Relaxed structures: YbGa2Al2

In YbGa2Al2, every Yb atom was replaced by Sc or Lu. Each began in the structure of YbGa2Al2, and the atoms and the lattice relaxed within its symmetry.

YbGa2Al2 (I4/mmm), relaxed in r2SCAN (VASP) (doubtful: two programs disagree under PBEsol):
{"group": "I4/mmm", "cell": {"a": 4.19, "c": 10.905}, "sites": [["Al", "4d", 0, 0.5, 0.25], ["Ga", "4e", 0, 0, 0.3881], ["Yb", "2a", 0, 0, 0]]}

YbGa2Al2 (I4/mmm), relaxed in PBEsol (VASP) (doubtful: two programs disagree under PBEsol):
{"group": "I4/mmm", "cell": {"a": 4.161, "c": 10.93}, "sites": [["Al", "4d", 0, 0.5, 0.25], ["Ga", "4e", 0, 0, 0.3891], ["Yb", "2a", 0, 0, 0]]}

YbGa2Al2 (I4/mmm), relaxed in revTPSS (VASP):
{"group": "I4/mmm", "cell": {"a": 4.148, "c": 10.94}, "sites": [["Al", "4d", 0, 0.5, 0.25], ["Ga", "4e", 0, 0, 0.3895], ["Yb", "2a", 0, 0, 0]]}

YbGa2Al2 (I4/mmm), relaxed in r2SCAN-L (VASP):
{"group": "I4/mmm", "cell": {"a": 4.189, "c": 10.895}, "sites": [["Al", "4d", 0, 0.5, 0.25], ["Ga", "4e", 0, 0, 0.3878], ["Yb", "2a", 0, 0, 0]]}

ScGa2Al2 (I4/mmm), unstable to distortion according to a learned potential, relaxed in PBEsol (VASP) (doubtful: two programs disagree under PBEsol):
{"group": "I4/mmm", "cell": {"a": 3.974, "c": 11.201}, "sites": [["Al", "4d", 0, 0.5, 0.25], ["Ga", "4e", 0, 0, 0.3947], ["Sc", "2a", 0, 0, 0]]}

ScGa2Al2 (I4/mmm), unstable to distortion according to a learned potential, relaxed in revTPSS (VASP):
{"group": "I4/mmm", "cell": {"a": 3.971, "c": 11.18}, "sites": [["Al", "4d", 0, 0.5, 0.25], ["Ga", "4e", 0, 0, 0.3946], ["Sc", "2a", 0, 0, 0]]}

ScGa2Al2 (I4/mmm), unstable to distortion according to a learned potential, relaxed in r2SCAN-L (VASP):
{"group": "I4/mmm", "cell": {"a": 3.991, "c": 11.128}, "sites": [["Al", "4d", 0, 0.5, 0.25], ["Ga", "4e", 0, 0, 0.3934], ["Sc", "2a", 0, 0, 0]]}

LuGa2Al2 (I4/mmm), relaxed in PBEsol (VASP):
{"group": "I4/mmm", "cell": {"a": 4.033, "c": 11.186}, "sites": [["Al", "4d", 0, 0.5, 0.25], ["Ga", "4e", 0, 0, 0.3928], ["Lu", "2a", 0, 0, 0]]}

LuGa2Al2 (I4/mmm), relaxed in revTPSS (VASP):
{"group": "I4/mmm", "cell": {"a": 3.953, "c": 10.992}, "sites": [["Al", "4d", 0, 0.5, 0.25], ["Ga", "4e", 0, 0, 0.3932], ["Lu", "2a", 0, 0, 0]]}

LuGa2Al2 (I4/mmm), relaxed in r2SCAN-L (VASP):
{"group": "I4/mmm", "cell": {"a": 4.05, "c": 11.136}, "sites": [["Al", "4d", 0, 0.5, 0.25], ["Ga", "4e", 0, 0, 0.3918], ["Lu", "2a", 0, 0, 0]]}

ScGa2Al2 (I4/mmm), held on the lattice of YbGa2Al2, relaxed in r2SCAN (VASP):
{"group": "I4/mmm", "cell": {"a": 4.19, "c": 10.905}, "sites": [["Al", "4d", 0, 0.5, 0.25], ["Ga", "4e", 0, 0, 0.3901], ["Sc", "2a", 0, 0, 0]]}

ScGa2Al2 (I4/mmm), held on the lattice of YbGa2Al2, relaxed in PBEsol (VASP):
{"group": "I4/mmm", "cell": {"a": 4.161, "c": 10.931}, "sites": [["Al", "4d", 0, 0.5, 0.25], ["Ga", "4e", 0, 0, 0.3911], ["Sc", "2a", 0, 0, 0]]}

ScGa2Al2 (I4/mmm), held on the lattice of YbGa2Al2, relaxed in revTPSS (VASP):
{"group": "I4/mmm", "cell": {"a": 4.147, "c": 10.944}, "sites": [["Al", "4d", 0, 0.5, 0.25], ["Ga", "4e", 0, 0, 0.3913], ["Sc", "2a", 0, 0, 0]]}

ScGa2Al2 (I4/mmm), held on the lattice of YbGa2Al2, relaxed in r2SCAN-L (VASP):
{"group": "I4/mmm", "cell": {"a": 4.188, "c": 10.896}, "sites": [["Al", "4d", 0, 0.5, 0.25], ["Ga", "4e", 0, 0, 0.3898], ["Sc", "2a", 0, 0, 0]]}
